Relaxed structures: TaPt3S4Se4

One point defect at a time was put into TaPt3S4Se4: Se vacancy (site 4 of 4); Pt vacancy (site 1 of 3). The perfect cell has 36 atoms. Its lattice was held, and the atoms relaxed.

A neutral Se vacancy (site 4 of 4) in TaPt3S4Se4 (P3m1), 36-atom cell, relaxed in r2SCAN+D3(BJ):
{"group": "P31m", "cell": {"a": 6.205, "c": 22.052}, "sites": [["Pt", "3c", 0, 0.3224, 0.0129], ["Pt", "3c", 0, 0.3333, 0.4942], ["Pt", "3c", 0, 0.3335, 0.2471], ["S", "3c", 0, 0.6662, 0.8201], ["S", "3c", 0, 0.6665, 0.3029], ["S", "3c", 0, 0.6666, 0.5502], ["S", "3c", 0, 0.6709, 0.065], ["Se", "1a", 0, 0, 0.1849], ["Se", "1a", 0, 0, 0.4326], ["Se", "1a", 0, 0, 0.6829], ["Se", "2b", "1/3", "2/3", 0.1858], ["Se", "2b", "1/3", "2/3", 0.4327], ["Se", "2b", "1/3", "2/3", 0.6838], ["Se", "2b", "1/3", "2/3", 0.9507], ["Ta", "3c", 0, 0.3303, 0.7563]]}

A neutral Se vacancy (site 4 of 4) in TaPt3S4Se4 (P3m1), 36-atom cell, relaxed in rVV10:
{"group": "P31m", "cell": {"a": 6.336, "c": 21.784}, "sites": [["Pt", "3c", 0, 0.6665, 0.7511], ["Pt", "3c", 0, 0.6667, 0.5069], ["Pt", "3c", 0, 0.6779, 0.9868], ["S", "3c", 0, 0.3266, 0.9331], ["S", "3c", 0, 0.3332, 0.6937], ["S", "3c", 0, 0.3334, 0.4493], ["S", "3c", 0, 0.3349, 0.1794], ["Se", "1a", 0, 0, 0.3203], ["Se", "1a", 0, 0, 0.5704], ["Se", "1a", 0, 0, 0.8157], ["Se", "2b", "1/3", "2/3", 0.0508], ["Se", "2b", "1/3", "2/3", 0.3184], ["Se", "2b", "1/3", "2/3", 0.5703], ["Se", "2b", "1/3", "2/3", 0.8143], ["Ta", "3c", 0, 0.6733, 0.2442]]}

A neutral Pt vacancy (site 1 of 3) in TaPt3S4Se4 (P3m1), 36-atom cell, relaxed in r2SCAN+D3(BJ):
{"group": "P31m", "cell": {"a": 6.205, "c": 22.052}, "sites": [["Pt", "1a", 0, 0, 0.2446], ["Pt", "1a", 0, 0, 0.4899], ["Pt", "2b", "1/3", "2/3", 0.0235], ["Pt", "2b", "1/3", "2/3", 0.2433], ["Pt", "2b", "1/3", "2/3", 0.4897], ["S", "3c", 0, 0.3335, 0.5458], ["S", "3c", 0, 0.3347, 0.8187], ["S", "3c", 0, 0.3354, 0.2994], ["S", "3c", 0, 0.3547, 0.079], ["Se", "3c", 0, 0.6553, 0.9574], ["Se", "3c", 0, 0.667, 0.4281], ["Se", "3c", 0, 0.6674, 0.6819], ["Se", "3c", 0, 0.6677, 0.1818], ["Ta", "1a", 0, 0, 0.7559], ["Ta", "2b", "1/3", "2/3", 0.7545]]}

A neutral Pt vacancy (site 1 of 3) in TaPt3S4Se4 (P3m1), 36-atom cell, relaxed in rVV10:
{"group": "P31m", "cell": {"a": 6.336, "c": 21.784}, "sites": [["Pt", "1a", 0, 0, 0.5103], ["Pt", "1a", 0, 0, 0.7511], ["Pt", "2b", "1/3", "2/3", 0.5105], ["Pt", "2b", "1/3", "2/3", 0.7524], ["Pt", "2b", "1/3", "2/3", 0.9794], ["S", "3c", 0, 0.643, 0.9216], ["S", "3c", 0, 0.6647, 0.6949], ["S", "3c", 0, 0.6649, 0.1816], ["S", "3c", 0, 0.6666, 0.4528], ["Se", "3c", 0, 0.3323, 0.3213], ["Se", "3c", 0, 0.3326, 0.8164], ["Se", "3c", 0, 0.3332, 0.5739], ["Se", "3c", 0, 0.3377, 0.0464], ["Ta", "1a", 0, 0, 0.2448], ["Ta", "2b", "1/3", "2/3", 0.2469]]}
